Relaxed structures: InGa2PAs2

In InGa2PAs2, every P atom was replaced by N or Sb. Each began in the structure of InGa2PAs2, and the atoms and the lattice relaxed within its symmetry.

InGa2PAs2 (P3m1), relaxed in LDA (VASP):
{"group": "P3m1", "cell": {"a": 4.011, "c": 9.896}, "sites": [["As", "1b", "1/3", "2/3", 0.7344], ["As", "1c", "2/3", "1/3", 0.1016], ["Ga", "1a", 0, 0, 0.6538], ["Ga", "1c", "2/3", "1/3", 0.346], ["In", "1b", "1/3", "2/3", 0.9971], ["P", "1a", 0, 0, 0.417]]}

InGa2PAs2 (P3m1), relaxed in PBE (GPAW):
{"group": "P3m1", "cell": {"a": 4.117, "c": 10.14}, "sites": [["As", "1b", "1/3", "2/3", 0.7356], ["As", "1c", "2/3", "1/3", 0.0999], ["Ga", "1a", 0, 0, 0.6544], ["Ga", "1c", "2/3", "1/3", 0.3452], ["In", "1b", "1/3", "2/3", 0.9979], ["P", "1a", 0, 0, 0.4169]]}

InGa2PAs2 (P3m1), relaxed in PBE+D3 (CP2K):
{"group": "P3m1", "cell": {"a": 4.089, "c": 10.088}, "sites": [["As", "1b", "1/3", "2/3", 0.7351], ["As", "1c", "2/3", "1/3", 0.1009], ["Ga", "1a", 0, 0, 0.6543], ["Ga", "1c", "2/3", "1/3", 0.345], ["In", "1b", "1/3", "2/3", 0.9973], ["P", "1a", 0, 0, 0.4173]]}

InGa2NAs2 (P3m1), unstable to distortion according to a learned potential, relaxed in LDA (VASP):
{"group": "P3m1", "cell": {"a": 3.787, "c": 9.569}, "sites": [["As", "1b", "1/3", "2/3", 0.7218], ["As", "1c", "2/3", "1/3", 0.1193], ["Ga", "1a", 0, 0, 0.6235], ["Ga", "1c", "2/3", "1/3", 0.3738], ["In", "1b", "1/3", "2/3", 0.9894], ["N", "1a", 0, 0, 0.4222]]}

InGa2SbAs2 (P3m1), relaxed in PBE+D3 (CP2K):
{"group": "P3m1", "cell": {"a": 4.268, "c": 10.453}, "sites": [["As", "1b", "1/3", "2/3", 0.7444], ["As", "1c", "2/3", "1/3", 0.09], ["Ga", "1a", 0, 0, 0.6723], ["Ga", "1c", "2/3", "1/3", 0.3272], ["In", "1b", "1/3", "2/3", 0.9998], ["Sb", "1a", 0, 0, 0.4163]]}
